Relaxed structures: Cu2ZnGeTe4

One point defect at a time was put into strained Cu2ZnGeTe4: Te-on-Cu antisite; Cu-on-Ge antisite. The perfect cell has 32 atoms. Its lattice was held, and the atoms relaxed.

Cu2ZnGeTe4 (I-42m), under -0.5% of biaxial strain in the (001) plane (on the ordered crystal's own axes), relaxed in PBEsol (VASP):
{"group": "I-42m", "cell": {"a": 5.957, "c": 11.954}, "sites": [["Cu", "4d", 0, 0.5, 0.25], ["Ge", "2b", 0, 0, 0.5], ["Te", "8i", 0.2493, 0.2493, 0.1336], ["Zn", "2a", 0, 0, 0]]}

A neutral Te-on-Cu antisite in Cu2ZnGeTe4 (I-42m), under -0.5% of biaxial strain in the (001) plane (on the ordered crystal's own axes), 32-atom cell, relaxed in PBEsol (VASP):
32
Lattice="5.9566 -5.9566 0 -5.9566 -5.9566 0 0 5.9566 -11.9542" pbc="T T T"
Ge 2.791 -2.658 -11.874
Zn -0.086 0.182 -11.922
Ge 2.964 2.962 -11.921
Te -3.854 0.147 -10.842
Te -1.318 -1.568 -10.277
Te 4.426 -1.317 -10.317
Te 1.441 1.557 -10.279
Te 1.158 -3.397 -9.889
Cu -0.165 3.002 -8.983
Cu 2.987 0.167 -8.815
Cu -2.867 -0.35 -8.557
Te -1.345 -4.346 -7.542
Te 1.326 -1.274 -7.546
Te -1.66 1.577 -7.516
Te -4.598 -1.694 -7.389
Zn 2.799 -2.812 -5.992
Ge -0.046 -5.962 -5.949
Zn -2.907 -3.032 -5.876
Ge -0.051 0.218 -5.894
Te -1.591 -7.384 -4.368
Te 1.383 -4.39 -4.405
Te -1.551 -1.334 -4.365
Te -4.487 -4.356 -4.246
Cu -0.255 -3.043 -3.063
Cu -0.017 -8.753 -2.952
Cu 2.973 -5.742 -3.003
Cu -3.046 -5.928 -2.923
Te 1.482 -1.702 -1.795
Te 1.406 -7.153 -1.627
Te 4.553 -4.398 -1.575
Te -1.704 -4.352 -1.484
Zn -0.142 -0.31 -0.272

A neutral Cu-on-Ge antisite in Cu2ZnGeTe4 (I-42m), under -0.5% of biaxial strain in the (001) plane (on the ordered crystal's own axes), 32-atom cell, relaxed in PBEsol (VASP):
{"group": "I-4m2", "cell": {"a": 8.424, "c": 23.908}, "sites": [["Cu", "2b", 0, 0, 0.5], ["Cu", "16j", 0.2462, 0.2523, 0.6233], ["Ge", "2a", 0, 0, 0], ["Ge", "2c", 0, 0.5, 0.25], ["Ge", "2d", 0, 0.5, 0.75], ["Te", "8i", 0, 0.2399, 0.5632], ["Te", "8i", 0, 0.2484, 0.8168], ["Te", "8i", 0, 0.2503, 0.3185], ["Te", "8i", 0, 0.2527, 0.0658], ["Zn", "4e", 0, 0, 0.2513], ["Zn", "4f", 0, 0.5, 0.5052]]}
